Relaxed structures: InAl7P2As6

One point defect at a time was put into InAl7P2As6: Al vacancy (site 1 of 7); Al vacancy (site 7 of 7). The perfect cell has 48 atoms. Its lattice was held, and the atoms relaxed.

InAl7P2As6 (R3m), relaxed in r2SCAN+D3(BJ):
{"group": "R3m", "cell": {"a": 3.999, "c": 78.38}, "sites": [["Al", "3a", 0, 0, 0], ["Al", "3a", 0, 0, 0.1248], ["Al", "3a", 0, 0, 0.2501], ["Al", "3a", 0, 0, 0.375], ["Al", "3a", 0, 0, 0.6251], ["Al", "3a", 0, 0, 0.7499], ["Al", "3a", 0, 0, 0.8751], ["As", "3a", 0, 0, 0.0312], ["As", "3a", 0, 0, 0.2813], ["As", "3a", 0, 0, 0.4062], ["As", "3a", 0, 0, 0.6563], ["As", "3a", 0, 0, 0.7811], ["As", "3a", 0, 0, 0.9064], ["In", "3a", 0, 0, 0.5002], ["P", "3a", 0, 0, 0.1547], ["P", "3a", 0, 0, 0.5327]]}

A neutral Al vacancy (site 1 of 7) in InAl7P2As6 (R3m), 48-atom cell, relaxed in r2SCAN:
47
Lattice="0 6.9559 0 6.024 3.478 0 -2.008 -1.1593 -26.2598" pbc="T T T"
Al 0 2.318 -26.256
Al 2.008 5.797 -26.256
As 2.127 1.228 -25.512
As 4.015 4.5 -25.513
As -0.119 4.705 -25.513
Al 2.024 1.168 -23.055
Al -0.019 4.647 -23.055
Al 4.015 4.616 -23.055
As 0.003 0.002 -22.2
As 2.002 3.48 -22.201
As 4.015 6.949 -22.201
Al 0.003 0.002 -19.737
Al 2.002 3.48 -19.738
Al 4.015 6.95 -19.738
As -0.001 2.318 -18.9
As 4.014 2.318 -18.909
As 2.007 5.796 -18.9
Al -0.001 2.318 -16.435
Al 4.015 2.318 -16.44
Al 2.007 5.796 -16.435
P 2.008 1.159 -15.708
P -0.001 4.638 -15.708
P 4.016 4.636 -15.708
In 2.008 1.159 -13.14
In 0 4.638 -13.14
In 4.017 4.636 -13.14
P 0 0 -12.174
P 2.008 3.478 -12.179
P 4.016 6.956 -12.179
Al 0.001 0.001 -9.809
Al 2.009 3.478 -9.815
Al 4.017 6.956 -9.815
As 0.001 2.322 -8.988
As 4.015 2.318 -8.989
As 2.011 5.796 -8.988
Al 0.001 2.319 -6.516
Al 4.017 2.319 -6.517
Al 2.009 5.797 -6.516
As 2.003 1.156 -5.699
As 0.001 4.646 -5.699
As 4.024 4.634 -5.699
Al 1.985 1.146 -3.213
Al 4.042 4.624 -3.212
Al 0.001 4.666 -3.212
As 2.009 3.479 -2.453
As 4.017 6.957 -2.453
As 0.002 0.001 -2.344

A neutral Al vacancy (site 1 of 7) in InAl7P2As6 (R3m), 48-atom cell, relaxed in PBEsol:
47
Lattice="0 6.95 0 6.0188 3.475 0 -2.0063 -1.1583 -26.2055" pbc="T T T"
Al 0 2.316 -26.187
Al 2.006 5.792 -26.187
As 2.193 1.266 -25.51
As 4.012 4.416 -25.511
As -0.188 4.742 -25.511
Al 2.026 1.17 -23.046
Al -0.024 4.645 -23.046
Al 4.011 4.607 -23.046
As 0.007 0.004 -22.183
As 1.996 3.479 -22.184
As 4.011 6.939 -22.184
Al 0.005 0.003 -19.715
Al 1.999 3.478 -19.716
Al 4.011 6.942 -19.716
As -0.001 2.316 -18.87
As 4.011 2.316 -18.886
As 2.005 5.791 -18.87
Al -0.001 2.316 -16.402
Al 4.012 2.316 -16.411
Al 2.006 5.791 -16.402
P 2.006 1.158 -15.676
P -0.002 4.634 -15.677
P 4.012 4.631 -15.677
In 2.006 1.158 -13.115
In -0.001 4.636 -13.115
In 4.014 4.632 -13.115
P 0.001 0 -12.153
P 2.006 3.475 -12.162
P 4.013 6.95 -12.162
Al 0.001 0.001 -9.784
Al 2.007 3.476 -9.795
Al 4.013 6.95 -9.795
As 0.001 2.322 -8.961
As 4.01 2.315 -8.962
As 2.011 5.79 -8.961
Al 0.001 2.321 -6.485
Al 4.011 2.316 -6.486
Al 2.011 5.791 -6.485
As 1.996 1.152 -5.66
As 0.001 4.648 -5.66
As 4.026 4.627 -5.66
Al 1.954 1.128 -3.173
Al 4.068 4.603 -3.171
Al 0.002 4.696 -3.171
As 2.008 3.476 -2.439
As 4.014 6.951 -2.439
As 0.002 0.001 -2.165

A neutral Al vacancy (site 1 of 7) in InAl7P2As6 (R3m), 48-atom cell, relaxed in r2SCAN+D3(BJ):
47
Lattice="0 6.9267 0 5.9987 3.4634 0 -1.9996 -1.1544 -26.1268" pbc="T T T"
Al 0 2.308 -26.121
Al 1.999 5.773 -26.121
As 2.137 1.234 -25.399
As 3.999 4.459 -25.4
As -0.137 4.697 -25.4
Al 2.018 1.165 -22.951
Al -0.022 4.629 -22.95
Al 3.998 4.593 -22.95
As 0.006 0.003 -22.098
As 1.99 3.467 -22.099
As 3.997 6.917 -22.099
Al 0.004 0.002 -19.645
Al 1.993 3.466 -19.646
Al 3.998 6.92 -19.646
As -0.001 2.308 -18.81
As 3.998 2.308 -18.822
As 1.999 5.771 -18.81
Al -0.001 2.309 -16.355
Al 3.998 2.308 -16.362
Al 1.999 5.772 -16.355
P 1.999 1.154 -15.632
P -0.001 4.618 -15.632
P 3.999 4.616 -15.632
In 1.999 1.154 -13.075
In 0 4.62 -13.075
In 4 4.617 -13.075
P 0.001 0 -12.109
P 1.999 3.464 -12.115
P 3.999 6.926 -12.115
Al 0.001 0.001 -9.752
Al 2 3.464 -9.76
Al 4 6.927 -9.76
As 0.001 2.313 -8.936
As 3.997 2.308 -8.937
As 2.003 5.771 -8.936
Al 0.001 2.311 -6.475
Al 3.999 2.309 -6.475
Al 2.002 5.772 -6.475
As 1.992 1.15 -5.661
As 0.001 4.629 -5.66
As 4.009 4.613 -5.66
Al 1.969 1.137 -3.185
Al 4.032 4.6 -3.184
Al 0.001 4.655 -3.184
As 2.001 3.464 -2.44
As 4 6.928 -2.44
As 0.002 0.001 -2.282

A neutral Al vacancy (site 7 of 7) in InAl7P2As6 (R3m), 48-atom cell, relaxed in r2SCAN:
47
Lattice="0 6.9559 0 6.024 3.478 0 -2.008 -1.1593 -26.2598" pbc="T T T"
Al -0.023 2.305 -26.195
Al 4.018 2.348 -26.193
Al 2.034 5.783 -26.193
As 2.009 1.16 -25.434
As 0.002 4.638 -25.434
As 4.018 4.639 -25.326
Al 2.007 1.16 -22.977
Al 0 4.636 -22.977
As -0.119 0.068 -22.235
As 2.127 3.547 -22.233
As 4.015 6.819 -22.235
Al -0.02 0.009 -19.776
Al 2.023 3.487 -19.776
Al 4.014 6.934 -19.776
As 0.003 2.32 -18.921
As 2.001 5.799 -18.922
As 4.014 9.267 -18.922
Al 0.003 2.32 -16.455
Al 2.002 5.798 -16.456
Al 4.015 9.269 -16.456
P 2.007 1.158 -15.72
P -0.001 4.637 -15.72
P 4.014 4.636 -15.73
In 2.008 1.159 -13.155
In 0 4.637 -13.155
In 4.015 4.637 -13.163
P -0.002 0.001 -12.194
P 2.008 3.478 -12.194
P 4.016 6.954 -12.194
Al -0.001 0.001 -9.831
Al 2.009 3.478 -9.831
Al 4.016 6.955 -9.831
As 0 2.319 -9.002
As 4.016 2.318 -9.006
As 2.008 5.797 -9.006
Al 0.001 2.319 -6.534
Al 4.017 2.319 -6.539
Al 2.009 5.797 -6.539
As 0.001 4.641 -5.71
As 4.015 4.637 -5.711
As 2.011 8.114 -5.71
Al 2.009 1.16 -3.238
Al 0.001 4.638 -3.238
Al 4.017 4.638 -3.238
As 0.001 0.009 -2.421
As 2.003 3.475 -2.422
As 4.024 6.953 -2.421

A neutral Al vacancy (site 7 of 7) in InAl7P2As6 (R3m), 48-atom cell, relaxed in PBEsol:
47
Lattice="0 6.95 0 6.0188 3.475 0 -2.0063 -1.1583 -26.2055" pbc="T T T"
Al -0.052 2.287 -26.103
Al 4.014 2.38 -26.101
Al 2.062 5.762 -26.101
As 2.008 1.16 -25.369
As 0.002 4.634 -25.369
As 4.015 4.635 -25.095
Al 2.006 1.159 -22.912
Al 0 4.633 -22.912
As -0.188 0.108 -22.235
As 2.194 3.583 -22.234
As 4.012 6.733 -22.235
Al -0.024 0.012 -19.769
Al 2.026 3.486 -19.769
Al 4.011 6.923 -19.769
As 0.007 2.321 -18.906
As 1.995 5.796 -18.907
As 4.01 9.255 -18.907
Al 0.004 2.319 -16.436
Al 1.999 5.794 -16.437
Al 4.011 9.259 -16.437
P 2.005 1.157 -15.7
P -0.002 4.633 -15.7
P 4.011 4.632 -15.716
In 4.012 4.633 -13.155
In 2.006 1.158 -13.142
In -0.001 4.633 -13.142
P -0.003 0.002 -12.188
P 2.007 3.475 -12.188
P 4.013 6.947 -12.188
Al -0.001 0.002 -9.823
Al 2.007 3.475 -9.823
Al 4.014 6.948 -9.823
As 0.001 2.317 -8.985
As 2.006 5.792 -8.993
As 4.013 9.266 -8.993
Al 0.002 2.318 -6.512
Al 4.014 2.317 -6.522
Al 2.007 5.792 -6.522
As 0.001 4.638 -5.686
As 4.01 4.632 -5.687
As 2.011 8.107 -5.686
Al 0.001 4.638 -3.209
Al 4.011 4.632 -3.21
Al 2.011 8.107 -3.209
As 0.001 0.015 -2.385
As 1.996 3.469 -2.385
As 4.026 6.944 -2.385

A neutral Al vacancy (site 7 of 7) in InAl7P2As6 (R3m), 48-atom cell, relaxed in r2SCAN+D3(BJ):
47
Lattice="0 6.9267 0 5.9987 3.4634 0 -1.9996 -1.1544 -26.1268" pbc="T T T"
Al -0.03 2.292 -26.051
Al 4.001 2.347 -26.049
Al 2.033 5.755 -26.049
As 2.001 1.155 -25.305
As 0.002 4.618 -25.305
As 4.001 4.619 -25.148
Al 1.999 1.155 -22.859
Al 0 4.617 -22.859
As -0.138 0.079 -22.139
As 2.138 3.543 -22.137
As 3.998 6.768 -22.139
Al -0.023 0.011 -19.688
Al 2.018 3.474 -19.688
Al 3.997 6.902 -19.688
As 0.005 2.312 -18.835
As 1.99 5.775 -18.836
As 3.997 9.226 -18.836
Al 0.003 2.311 -16.379
Al 1.993 5.774 -16.38
Al 3.998 9.229 -16.38
P 3.997 4.617 -15.661
P 1.998 1.154 -15.648
P -0.001 4.617 -15.648
In 1.999 1.154 -13.094
In 0 4.618 -13.094
In 3.998 4.617 -13.103
P -0.002 0.001 -12.133
P 2 3.464 -12.133
P 3.999 6.924 -12.133
Al -0.001 0.001 -9.78
Al 2 3.464 -9.78
Al 4 6.925 -9.78
As 0.001 2.309 -8.952
As 3.999 2.308 -8.958
As 1.999 5.773 -8.958
Al 0.001 2.31 -6.494
Al 4 2.309 -6.501
Al 2 5.773 -6.501
As 0.001 4.622 -5.675
As 3.997 4.617 -5.676
As 2.003 8.08 -5.675
Al 0.001 4.62 -3.213
Al 3.999 4.618 -3.214
Al 2.002 8.081 -3.213
As 0.001 0.011 -2.399
As 1.992 3.459 -2.4
As 4.009 6.922 -2.399
